Relaxed structures: LiO

The crystal structure of LiO was changed from P63/mmc to wurtzite or rocksalt. The composition was held, and the atoms and the lattice relaxed within each structure's symmetry.

LiO (P63/mmc), started as P63/mmc, relaxed in r2SCAN (VASP):
{"group": "P6_3/mmc", "cell": {"a": 3.105, "c": 7.58}, "sites": [["Li", "2a", 0, 0, 0], ["Li", "2c", "1/3", "2/3", 0.25], ["O", "4f", "1/3", "2/3", 0.6486]]}

LiO (P63/mmc), started as P63/mmc, relaxed in TM (VASP):
{"group": "P6_3/mmc", "cell": {"a": 3.109, "c": 7.55}, "sites": [["Li", "2a", 0, 0, 0], ["Li", "2c", "1/3", "2/3", 0.25], ["O", "4f", "1/3", "2/3", 0.6468]]}

LiO (P63/mmc), started as wurtzite, unstable to distortion according to a learned potential, relaxed in r2SCAN (VASP):
{"group": "P6_3/mmc", "cell": {"a": 3.324, "c": 3.896}, "sites": [["Li", "2d", "1/3", "2/3", 0.75], ["O", "2c", "1/3", "2/3", 0.25]]}

LiO (P63/mmc), started as wurtzite, unstable to distortion according to a learned potential, relaxed in PBEsol (Quantum ESPRESSO):
{"group": "P6_3/mmc", "cell": {"a": 3.347, "c": 3.877}, "sites": [["Li", "2d", "1/3", "2/3", 0.75], ["O", "2c", "1/3", "2/3", 0.25]]}

LiO (P63/mmc), started as wurtzite, unstable to distortion according to a learned potential, relaxed in TM (VASP):
{"group": "P6_3/mmc", "cell": {"a": 3.321, "c": 3.913}, "sites": [["Li", "2d", "1/3", "2/3", 0.75], ["O", "2c", "1/3", "2/3", 0.25]]}

LiO (Fm-3m), unstable to distortion according to a learned potential, relaxed in r2SCAN (VASP):
{"group": "Fm-3m", "cell": {"a": 3.991}, "sites": [["Li", "4a", 0, 0, 0], ["O", "4b", 0, 0, 0.5]]}

LiO (Fm-3m), unstable to distortion according to a learned potential, relaxed in PBEsol (Quantum ESPRESSO):
{"group": "Fm-3m", "cell": {"a": 4.002}, "sites": [["Li", "4a", 0, 0, 0], ["O", "4b", 0, 0, 0.5]]}

LiO (Fm-3m), unstable to distortion according to a learned potential, relaxed in TM (VASP):
{"group": "Fm-3m", "cell": {"a": 4.001}, "sites": [["Li", "4a", 0, 0, 0], ["O", "4b", 0, 0, 0.5]]}
